Relaxed structures: Fe2P2O7

One point defect at a time was put into Fe2P2O7: O vacancy (site 1 of 3); O vacancy (site 3 of 3); P vacancy. The perfect cell has 33 atoms. Its lattice was held, and the atoms relaxed.

Fe2P2O7 (C2/m), spin-polarized, relaxed in r2SCAN:
{"group": "C2/m", "cell": {"a": 6.523, "b": 8.02, "c": 4.7, "beta": 101.22}, "sites": [["Fe", "4h", 0, 0.1646, 0.5], ["O", "2b", 0, 0.5, 0], ["O", "4i", 0.1288, 0, 0.8133], ["O", "8j", 0.2272, 0.3434, 0.7202], ["P", "4i", 0.2151, 0.5, 0.8992]]}

A neutral O vacancy (site 1 of 3) in Fe2P2O7 (C2/m), 33-atom cell, spin-polarized, relaxed in r2SCAN:
32
Lattice="3.2343 3.9041 5.197 -5.4315 5.0273 0.0203 -5.4283 -1.386 4.8361" pbc="T T T"
P -2.079 2.134 0.507
O -1.168 1.005 1.054
O -2.574 2.674 1.926
P -3.684 3.883 2.369
Fe -5.277 1.066 2.935
Fe -0.96 1.387 3.218
O -4.682 3.005 3.245
O -7.299 4.475 3.288
O -2.685 4.604 3.346
O -0.001 3.205 3.692
O -4.934 5.6 4.531
O -4.124 0.268 4.598
O -6.705 1.804 4.598
O -2.844 7.086 4.63
O -2.303 2.039 4.762
Fe -10.657 3.551 4.794
Fe -5.986 3.774 4.805
O -0.096 5.629 4.935
Fe -1.462 4.012 4.993
P -3.769 6.129 5.379
P -3.039 0.905 5.467
O -7.486 4.93 6.069
O -2.925 5.058 6.078
O -4.462 6.971 6.51
O -3.878 1.473 6.692
O -5.288 3.598 6.778
O -0.673 3.757 6.996
P -4.474 2.616 7.617
P -5.194 7.746 7.676
Fe -6.752 4.753 8.056
O -3.287 3.256 8.319
O -6.002 6.701 8.437

A neutral O vacancy (site 1 of 3) in Fe2P2O7 (C2/m), 33-atom cell, spin-polarized, relaxed in PBEsol:
32
Lattice="3.2761 3.9043 5.1974 -5.4365 4.9828 0.0134 -5.4333 -1.3802 4.7914" pbc="T T T"
P -2.042 2.122 0.541
O -1.11 0.972 1.024
O -2.541 2.625 1.96
P -3.684 3.829 2.405
Fe -5.338 0.926 3.055
O -7.339 4.424 3.241
Fe -0.887 1.222 3.339
O -4.666 2.942 3.299
O -2.665 4.529 3.413
O -0.011 3.128 3.681
O -4.043 0.295 4.514
O -4.843 5.52 4.546
O -6.672 1.803 4.559
O -2.77 7.047 4.567
Fe -6.013 3.849 4.653
O -2.179 2.024 4.792
Fe -1.402 4.123 4.923
O -0.018 5.635 4.932
P -3.689 6.122 5.379
P -2.984 0.901 5.451
O -7.499 4.832 6.075
O -2.872 5.095 6.164
O -4.456 7.054 6.393
O -3.909 1.452 6.618
O -5.361 3.582 6.729
O -0.669 3.838 6.953
P -4.542 2.575 7.537
P -5.206 7.745 7.59
Fe -6.747 4.624 8.111
O -3.348 3.24 8.228
O -6.03 6.69 8.337
Fe -2.019 2.625 9.644

A neutral O vacancy (site 3 of 3) in Fe2P2O7 (C2/m), 33-atom cell, spin-polarized, relaxed in r2SCAN:
{"group": "C2/m", "cell": {"a": 12.441, "b": 8.02, "c": 7.26, "beta": 92.75}, "sites": [["Fe", "4g", 0, 0.3477, 0], ["Fe", "8j", 0.151, 0.1658, 0.6762], ["O", "4i", 0.0434, 0.5, 0.2213], ["O", "4i", 0.1101, 0, 0.4645], ["O", "4i", 0.1691, 0, 0.1467], ["O", "4i", 0.2342, 0, 0.8349], ["O", "8j", 0.0015, 0.1553, 0.2139], ["O", "8j", 0.1423, 0.3439, 0.4825], ["O", "8j", 0.1618, 0.3426, 0.9128], ["P", "4i", 0.0669, 0, 0.2661], ["P", "4i", 0.078, 0.5, 0.429], ["P", "4i", 0.225, 0.5, 0.9618]]}

A neutral O vacancy (site 3 of 3) in Fe2P2O7 (C2/m), 33-atom cell, spin-polarized, relaxed in PBEsol:
{"group": "C2/m", "cell": {"a": 12.418, "b": 7.957, "c": 7.279, "beta": 92.17}, "sites": [["Fe", "4g", 0, 0.3484, 0], ["Fe", "8j", 0.1497, 0.1641, 0.6761], ["O", "4i", 0.0439, 0.5, 0.2205], ["O", "4i", 0.1097, 0, 0.4648], ["O", "4i", 0.1689, 0, 0.1455], ["O", "4i", 0.2343, 0, 0.8324], ["O", "8j", 0.0006, 0.1575, 0.2143], ["O", "8j", 0.1425, 0.3417, 0.4832], ["O", "8j", 0.1609, 0.3403, 0.9149], ["P", "4i", 0.0664, 0, 0.2667], ["P", "4i", 0.0782, 0.5, 0.4289], ["P", "4i", 0.2242, 0.5, 0.9641]]}
